Relaxed structures: Ca2CuO3

Biaxial strain was applied to Ca2CuO3 in the (100) plane. Positive strain is tensile. The atoms and the rest of the lattice relaxed, so that the only stress is the imposed one.

Ca2CuO3 (Immm), relaxed in vdW-DF-cx (SIESTA):
{"group": "Immm", "cell": {"a": 3.227, "b": 3.795, "c": 12.148}, "sites": [["Ca", "4i", 0, 0, 0.3508], ["Cu", "2a", 0, 0, 0], ["O", "2d", 0, 0.5, 0], ["O", "4i", 0, 0, 0.1611]]}

Ca2CuO3 (Immm), -2% biaxial strain in the (100) plane, relaxed in r2SCAN (our DFT code):
{"group": "Immm", "cell": {"a": 3.281, "b": 3.709, "c": 11.857}, "sites": [["Ca", "4i", 0, 0, 0.351], ["Cu", "2a", 0, 0, 0], ["O", "2d", 0, 0.5, 0], ["O", "4i", 0, 0, 0.1615]]}

Ca2CuO3 (Immm), -2% biaxial strain in the (100) plane, relaxed in PBEsol (our DFT code):
{"group": "Immm", "cell": {"a": 3.267, "b": 3.701, "c": 11.763}, "sites": [["Ca", "4i", 0, 0, 0.3512], ["Cu", "2a", 0, 0, 0], ["O", "2d", 0, 0.5, 0], ["O", "4i", 0, 0, 0.1618]]}

Ca2CuO3 (Immm), -2% biaxial strain in the (100) plane, relaxed in HSE06 (our DFT code):
{"group": "Immm", "cell": {"a": 3.286, "b": 3.723, "c": 11.861}, "sites": [["Ca", "4i", 0, 0, 0.3508], ["Cu", "2a", 0, 0, 0], ["O", "2d", 0, 0.5, 0], ["O", "4i", 0, 0, 0.1613]]}

Ca2CuO3 (Immm), -1% biaxial strain in the (100) plane, relaxed in r2SCAN (our DFT code):
{"group": "Immm", "cell": {"a": 3.264, "b": 3.747, "c": 11.978}, "sites": [["Ca", "4i", 0, 0, 0.3509], ["Cu", "2a", 0, 0, 0], ["O", "2d", 0, 0.5, 0], ["O", "4i", 0, 0, 0.1608]]}

Ca2CuO3 (Immm), -1% biaxial strain in the (100) plane, relaxed in PBEsol (our DFT code):
{"group": "Immm", "cell": {"a": 3.249, "b": 3.738, "c": 11.883}, "sites": [["Ca", "4i", 0, 0, 0.351], ["Cu", "2a", 0, 0, 0], ["O", "2d", 0, 0.5, 0], ["O", "4i", 0, 0, 0.1611]]}

Ca2CuO3 (Immm), -1% biaxial strain in the (100) plane, relaxed in HSE06 (our DFT code):
{"group": "Immm", "cell": {"a": 3.27, "b": 3.761, "c": 11.982}, "sites": [["Ca", "4i", 0, 0, 0.3507], ["Cu", "2a", 0, 0, 0], ["O", "2d", 0, 0.5, 0], ["O", "4i", 0, 0, 0.1606]]}

Ca2CuO3 (Immm), +1% biaxial strain in the (100) plane, relaxed in r2SCAN (our DFT code):
{"group": "Immm", "cell": {"a": 3.233, "b": 3.822, "c": 12.22}, "sites": [["Ca", "4i", 0, 0, 0.351], ["Cu", "2a", 0, 0, 0], ["O", "2d", 0, 0.5, 0], ["O", "4i", 0, 0, 0.1593]]}

Ca2CuO3 (Immm), +1% biaxial strain in the (100) plane, relaxed in PBEsol (our DFT code):
{"group": "Immm", "cell": {"a": 3.218, "b": 3.814, "c": 12.123}, "sites": [["Ca", "4i", 0, 0, 0.3511], ["Cu", "2a", 0, 0, 0], ["O", "2d", 0, 0.5, 0], ["O", "4i", 0, 0, 0.1596]]}

Ca2CuO3 (Immm), +1% biaxial strain in the (100) plane, relaxed in HSE06 (our DFT code):
{"group": "Immm", "cell": {"a": 3.242, "b": 3.837, "c": 12.224}, "sites": [["Ca", "4i", 0, 0, 0.3508], ["Cu", "2a", 0, 0, 0], ["O", "2d", 0, 0.5, 0], ["O", "4i", 0, 0, 0.1591]]}

Ca2CuO3 (Immm), +2% biaxial strain in the (100) plane, relaxed in r2SCAN (our DFT code):
{"group": "Immm", "cell": {"a": 3.221, "b": 3.86, "c": 12.341}, "sites": [["Ca", "4i", 0, 0, 0.3512], ["Cu", "2a", 0, 0, 0], ["O", "2d", 0, 0.5, 0], ["O", "4i", 0, 0, 0.1586]]}

Ca2CuO3 (Immm), +2% biaxial strain in the (100) plane, relaxed in PBEsol (our DFT code):
{"group": "Immm", "cell": {"a": 3.205, "b": 3.852, "c": 12.243}, "sites": [["Ca", "4i", 0, 0, 0.3513], ["Cu", "2a", 0, 0, 0], ["O", "2d", 0, 0.5, 0], ["O", "4i", 0, 0, 0.1588]]}

Ca2CuO3 (Immm), +2% biaxial strain in the (100) plane, relaxed in HSE06 (our DFT code):
{"group": "Immm", "cell": {"a": 3.231, "b": 3.875, "c": 12.345}, "sites": [["Ca", "4i", 0, 0, 0.3511], ["Cu", "2a", 0, 0, 0], ["O", "2d", 0, 0.5, 0], ["O", "4i", 0, 0, 0.1583]]}

Ca2CuO3 (Immm), +2% biaxial strain in the (100) plane, relaxed in vdW-DF-cx (SIESTA):
{"group": "Immm", "cell": {"a": 3.203, "b": 3.871, "c": 12.39}, "sites": [["Ca", "4i", 0, 0, 0.351], ["Cu", "2a", 0, 0, 0], ["O", "2d", 0, 0.5, 0], ["O", "4i", 0, 0, 0.1597]]}

Ca2CuO3 (Immm), +2% biaxial strain in the (100) plane, other dimensions held, relaxed in r2SCAN (our DFT code):
{"group": "Immm", "cell": {"a": 3.248, "b": 3.86, "c": 12.341}, "sites": [["Ca", "4i", 0, 0, 0.3513], ["Cu", "2a", 0, 0, 0], ["O", "2d", 0, 0.5, 0], ["O", "4i", 0, 0, 0.1586]]}

Ca2CuO3 (Immm), +2% biaxial strain in the (100) plane, other dimensions held, relaxed in PBEsol (our DFT code):
{"group": "Immm", "cell": {"a": 3.232, "b": 3.852, "c": 12.243}, "sites": [["Ca", "4i", 0, 0, 0.3514], ["Cu", "2a", 0, 0, 0], ["O", "2d", 0, 0.5, 0], ["O", "4i", 0, 0, 0.1589]]}

Ca2CuO3 (Immm), +2% biaxial strain in the (100) plane, other dimensions held, relaxed in HSE06 (our DFT code):
{"group": "Immm", "cell": {"a": 3.255, "b": 3.875, "c": 12.345}, "sites": [["Ca", "4i", 0, 0, 0.3511], ["Cu", "2a", 0, 0, 0], ["O", "2d", 0, 0.5, 0], ["O", "4i", 0, 0, 0.1584]]}
